Hexagonal V3Se2Te4 from first principles

This crystal was built from Mo3Se2Te4 (P-6m2) by replacing Mo by V.

Method
Our DFT code relaxed the cell in r2SCAN+rVV10, with our DFT code's soft PAW datasets, plane waves to 500 eV, Gaussian smearing of 0.1 eV. A copy was also relaxed with rVV10 (our DFT code).

Computing times, on virtual CPUs of a shared AMD EPYC server
Method | k-points | One run
r2SCAN+rVV10 (our DFT code) | 11×11×2 | 2.7 min on 2 CPUs
r2SCAN+rVV10 (VASP) | 11×11×2 | not given
rVV10 (our DFT code) | 11×11×2 | 98 s on 2 CPUs
HSE06 (our DFT code) | 10×10×2 | 78 s on 16 CPUs
PBEsol+DMFT (w2dynamics) | 12×12×2 | not given
One run is the wall time to compute the 9-atom cell from scratch, at fixed geometry with those k-points, plus any analysis of its bands, orbitals and charges, which differs between methods. DMFT's k-points and times are for primitive cells, which can have fewer atoms, and one run covers its bands and all the iterations of its loop.

Bulk V3Se2Te4 was computed with parallel spins. At its relaxed geometry under rVV10, the lower of two antiparallel starts ends within 15 meV per magnetic atom, so the true order is left open.

Structure
The crystal is hexagonal (P-6m2). Its primitive cell in fractional coordinates:
a, b, c = 3.522, 3.522, 20.806 Å; α, β, γ = 90°, 90°, 120°
Se 0.3333 0.6667 0.0736
Se 0.3333 0.6667 0.9264
V 0 0 0
V 0.3333 0.6667 0.3152
V 0.3333 0.6667 0.6848
Te 0 0 0.2309
Te 0 0 0.7691
Te 0 0 0.3998
Te 0 0 0.6002

Properties
Property | r2SCAN+rVV10 | rVV10
Formation energy (eV/atom) | −0.520 | −0.334
Spin moment per atom (μB) | 0.34 | 0.33
Volume per atom (Å³) | 24.84 | 25.37

It has no band gap in r2SCAN+rVV10. It has none in HSE06 either. Local-orbital PBEsol in the program CP2K has no result, as it didn't converge within the allowed steps. Dynamical mean-field theory (PBEsol+DMFT in w2dynamics; U = 4.9 eV and J = 0.64 eV on V d; a static U of 3 eV on Se p and 2 eV on Te p) describes the paramagnet at 600 K. Such results depend on U and J, and some true Mott insulators stay metals. The paramagnet is a metal whose quasiparticles are damped, so its mass enhancement is rough. It has a mass enhancement of 1.8 and unscreened d moments of up to 0.8 μB.